YRh2GaSi (P4/nmm)

The starting structure is a calculated one from the Open Quantum Materials Database.

Our DFT code relaxed the cell in r2SCAN, with our DFT code's soft PAW datasets, plane waves to 500 eV, Gaussian smearing of 0.1 eV. That geometry also served for the hybrid HSE06 (our DFT code). A copy was also relaxed with PBEsol (our DFT code) and the machine-learned potential PET-OMat-S.

Computing times, on virtual CPUs of a shared AMD EPYC server
Method | k-points | One run
r2SCAN (our DFT code) | 9×9×4 | 72 s on 1 CPU
r2SCAN (VASP) | 9×9×4 | not given
PBEsol (our DFT code) | 9×9×4 | 39 s on 1 CPU
r2SCAN+SOC (our DFT code) | 9×9×4 | 2.6 min on 2 CPUs
HSE06 (our DFT code) | 9×9×4 | 2.5 min on 8 CPUs
HISS (our DFT code) | 9×9×4 | 77 s on 8 CPUs
PET-OMat-S | n/a | under 1 s on 1 CPU
PBEsol+DMFT (w2dynamics) | 8×8×4 | not given
One run is the wall time to compute the 10-atom cell from scratch, at fixed geometry with those k-points, plus any analysis of its bands, orbitals and charges, which differs between methods. DMFT's k-points and times are for primitive cells, which can have fewer atoms, and one run covers its bands and all the iterations of its loop.

HSE06 tends to make a metal's bands too wide and its moments too large, so a GGA is often nearer to measurement. The density of states is a broadened average over interpolated bands, and can be 20% or more from the value at the Fermi level itself.

Tetragonal, P4/nmm (No. 129, origin choice 1), with a = 4.085 Å, c = 10.140 Å
Si 2c (0, 1/2, 0.1239)
Ga 2b (0, 0, 1/2)
Y 2c (1/2, 0, 0.2474)
Rh 2a (0, 0, 0), 2c (0, 1/2, 0.3546)

At 0 K, PBEsol finds no imaginary vibration at the zone centre.

Property | r2SCAN | HSE06 | PBEsol | PET-OMat-S
Formation energy (eV/atom) | −1.061 | n/a | −1.013 | −0.983
Volume per atom (Å³) | 16.92 | n/a | 16.65 | 17.25
Bulk modulus (GPa) | n/a | n/a | 158 | 139
Density of states at E_F (states/eV per atom) | 0.58 | 0.47 | 0.61 | n/a
Shear modulus (GPa) | n/a | n/a | 45 | 39
Debye temperature from elasticity (K) | n/a | n/a | 316 | 294
Highest phonon at Γ (cm⁻¹) | n/a | n/a | 434 | 422

It has no band gap in r2SCAN. It has none in HSE06 or HISS either. Dynamical mean-field theory (PBEsol+DMFT in w2dynamics; U = 4.5 eV and J = 0.67 eV on Rh d) describes the paramagnet at 600 K. Such results depend on U and J. The paramagnet is a Fermi liquid. It has a mass enhancement of 1.0 and no large unscreened d moment.